Relaxed structures: TaTiW2Mo2

In TaTiW2Mo2, every Ti atom was replaced by Al, Si or Ru. Each began in the structure of TaTiW2Mo2, and the atoms and the lattice relaxed within its symmetry.

TaTiW2Mo2 (I4/mmm), relaxed in LDA (our DFT code):
{"group": "I4/mmm", "cell": {"a": 4.429, "c": 18.813}, "sites": [["Mo", "8g", 0, 0.5, 0.0851], ["Ta", "2a", 0, 0, 0], ["Ta", "2b", 0, 0, 0.5], ["Ti", "4e", 0, 0, 0.1658], ["W", "4d", 0, 0.5, 0.25], ["W", "4e", 0, 0, 0.3319]]}

TaTiW2Mo2 (I4/mmm), relaxed in r2SCAN+D3(BJ)-ATM (our DFT code):
{"group": "I4/mmm", "cell": {"a": 4.478, "c": 19.016}, "sites": [["Mo", "8g", 0, 0.5, 0.0852], ["Ta", "2a", 0, 0, 0], ["Ta", "2b", 0, 0, 0.5], ["Ti", "4e", 0, 0, 0.1657], ["W", "4d", 0, 0.5, 0.25], ["W", "4e", 0, 0, 0.3319]]}

TaAlW2Mo2 (I4/mmm), relaxed in PBEsol (VASP):
{"group": "I4/mmm", "cell": {"a": 4.492, "c": 18.66}, "sites": [["Al", "4e", 0, 0, 0.1663], ["Mo", "8g", 0, 0.5, 0.0849], ["Ta", "2a", 0, 0, 0], ["Ta", "2b", 0, 0, 0.5], ["W", "4d", 0, 0.5, 0.25], ["W", "4e", 0, 0, 0.3314]]}

TaAlW2Mo2 (I4/mmm), relaxed in LDA (our DFT code):
{"group": "I4/mmm", "cell": {"a": 4.456, "c": 18.552}, "sites": [["Al", "4e", 0, 0, 0.1663], ["Mo", "8g", 0, 0.5, 0.0848], ["Ta", "2a", 0, 0, 0], ["Ta", "2b", 0, 0, 0.5], ["W", "4d", 0, 0.5, 0.25], ["W", "4e", 0, 0, 0.3314]]}

TaAlW2Mo2 (I4/mmm), relaxed in r2SCAN+D3(BJ)-ATM (our DFT code):
{"group": "I4/mmm", "cell": {"a": 4.506, "c": 18.685}, "sites": [["Al", "4e", 0, 0, 0.1665], ["Mo", "8g", 0, 0.5, 0.0852], ["Ta", "2a", 0, 0, 0], ["Ta", "2b", 0, 0, 0.5], ["W", "4d", 0, 0.5, 0.25], ["W", "4e", 0, 0, 0.3312]]}

TaAlW2Mo2 (I4/mmm), relaxed in HSE06 (our DFT code):
{"group": "I4/mmm", "cell": {"a": 4.519, "c": 18.6}, "sites": [["Al", "4e", 0, 0, 0.1663], ["Mo", "8g", 0, 0.5, 0.0855], ["Ta", "2a", 0, 0, 0], ["Ta", "2b", 0, 0, 0.5], ["W", "4d", 0, 0.5, 0.25], ["W", "4e", 0, 0, 0.3313]]}

TaW2SiMo2 (I4/mmm), relaxed in PBEsol (VASP):
{"group": "I4/mmm", "cell": {"a": 4.454, "c": 18.559}, "sites": [["Mo", "8g", 0, 0.5, 0.0867], ["Si", "4e", 0, 0, 0.1653], ["Ta", "2a", 0, 0, 0], ["Ta", "2b", 0, 0, 0.5], ["W", "4d", 0, 0.5, 0.25], ["W", "4e", 0, 0, 0.3312]]}

TaW2SiMo2 (I4/mmm), relaxed in LDA (our DFT code):
{"group": "I4/mmm", "cell": {"a": 4.423, "c": 18.429}, "sites": [["Mo", "8g", 0, 0.5, 0.0866], ["Si", "4e", 0, 0, 0.1653], ["Ta", "2a", 0, 0, 0], ["Ta", "2b", 0, 0, 0.5], ["W", "4d", 0, 0.5, 0.25], ["W", "4e", 0, 0, 0.3312]]}

TaW2SiMo2 (I4/mmm), relaxed in r2SCAN+D3(BJ)-ATM (our DFT code):
{"group": "I4/mmm", "cell": {"a": 4.465, "c": 18.583}, "sites": [["Mo", "8g", 0, 0.5, 0.087], ["Si", "4e", 0, 0, 0.1651], ["Ta", "2a", 0, 0, 0], ["Ta", "2b", 0, 0, 0.5], ["W", "4d", 0, 0.5, 0.25], ["W", "4e", 0, 0, 0.3308]]}

TaW2SiMo2 (I4/mmm), relaxed in HSE06 (our DFT code):
{"group": "I4/mmm", "cell": {"a": 4.467, "c": 18.581}, "sites": [["Mo", "8g", 0, 0.5, 0.087], ["Si", "4e", 0, 0, 0.1639], ["Ta", "2a", 0, 0, 0], ["Ta", "2b", 0, 0, 0.5], ["W", "4d", 0, 0.5, 0.25], ["W", "4e", 0, 0, 0.3308]]}

TaRuW2Mo2 (I4/mmm), relaxed in PBEsol (VASP):
{"group": "I4/mmm", "cell": {"a": 4.437, "c": 18.949}, "sites": [["Mo", "8g", 0, 0.5, 0.0847], ["Ru", "4e", 0, 0, 0.1668], ["Ta", "2a", 0, 0, 0], ["Ta", "2b", 0, 0, 0.5], ["W", "4d", 0, 0.5, 0.25], ["W", "4e", 0, 0, 0.3322]]}

TaRuW2Mo2 (I4/mmm), relaxed in LDA (our DFT code):
{"group": "I4/mmm", "cell": {"a": 4.408, "c": 18.814}, "sites": [["Mo", "8g", 0, 0.5, 0.0845], ["Ru", "4e", 0, 0, 0.1667], ["Ta", "2a", 0, 0, 0], ["Ta", "2b", 0, 0, 0.5], ["W", "4d", 0, 0.5, 0.25], ["W", "4e", 0, 0, 0.3322]]}

TaRuW2Mo2 (I4/mmm), relaxed in r2SCAN+D3(BJ)-ATM (our DFT code):
{"group": "I4/mmm", "cell": {"a": 4.451, "c": 19.013}, "sites": [["Mo", "8g", 0, 0.5, 0.0849], ["Ru", "4e", 0, 0, 0.1671], ["Ta", "2a", 0, 0, 0], ["Ta", "2b", 0, 0, 0.5], ["W", "4d", 0, 0.5, 0.25], ["W", "4e", 0, 0, 0.3319]]}

TaRuW2Mo2 (I4/mmm), relaxed in HSE06 (our DFT code):
{"group": "I4/mmm", "cell": {"a": 4.447, "c": 18.975}, "sites": [["Mo", "8g", 0, 0.5, 0.0852], ["Ru", "4e", 0, 0, 0.1675], ["Ta", "2a", 0, 0, 0], ["Ta", "2b", 0, 0, 0.5], ["W", "4d", 0, 0.5, 0.25], ["W", "4e", 0, 0, 0.332]]}

TaRuW2Mo2 (I4/mmm), held on the lattice of TaTiW2Mo2, relaxed in r2SCAN (our DFT code):
{"group": "I4/mmm", "cell": {"a": 4.49, "c": 19.056}, "sites": [["Mo", "8g", 0, 0.5, 0.085], ["Ru", "4e", 0, 0, 0.1676], ["Ta", "2a", 0, 0, 0], ["Ta", "2b", 0, 0, 0.5], ["W", "4d", 0, 0.5, 0.25], ["W", "4e", 0, 0, 0.3318]]}

TaRuW2Mo2 (I4/mmm), held on the lattice of TaTiW2Mo2, relaxed in PBEsol (VASP):
{"group": "I4/mmm", "cell": {"a": 4.462, "c": 18.955}, "sites": [["Mo", "8g", 0, 0.5, 0.0847], ["Ru", "4e", 0, 0, 0.167], ["Ta", "2a", 0, 0, 0], ["Ta", "2b", 0, 0, 0.5], ["W", "4d", 0, 0.5, 0.25], ["W", "4e", 0, 0, 0.3321]]}

TaRuW2Mo2 (I4/mmm), held on the lattice of TaTiW2Mo2, relaxed in LDA (our DFT code):
{"group": "I4/mmm", "cell": {"a": 4.429, "c": 18.813}, "sites": [["Mo", "8g", 0, 0.5, 0.0845], ["Ru", "4e", 0, 0, 0.1669], ["Ta", "2a", 0, 0, 0], ["Ta", "2b", 0, 0, 0.5], ["W", "4d", 0, 0.5, 0.25], ["W", "4e", 0, 0, 0.3322]]}

TaRuW2Mo2 (I4/mmm), held on the lattice of TaTiW2Mo2, relaxed in r2SCAN+D3(BJ)-ATM (our DFT code):
{"group": "I4/mmm", "cell": {"a": 4.478, "c": 19.016}, "sites": [["Mo", "8g", 0, 0.5, 0.085], ["Ru", "4e", 0, 0, 0.1674], ["Ta", "2a", 0, 0, 0], ["Ta", "2b", 0, 0, 0.5], ["W", "4d", 0, 0.5, 0.25], ["W", "4e", 0, 0, 0.3318]]}

TaRuW2Mo2 (I4/mmm), held on the lattice of TaTiW2Mo2, relaxed in HSE06 (our DFT code):
{"group": "I4/mmm", "cell": {"a": 4.483, "c": 18.965}, "sites": [["Mo", "8g", 0, 0.5, 0.0853], ["Ru", "4e", 0, 0, 0.168], ["Ta", "2a", 0, 0, 0], ["Ta", "2b", 0, 0, 0.5], ["W", "4d", 0, 0.5, 0.25], ["W", "4e", 0, 0, 0.332]]}
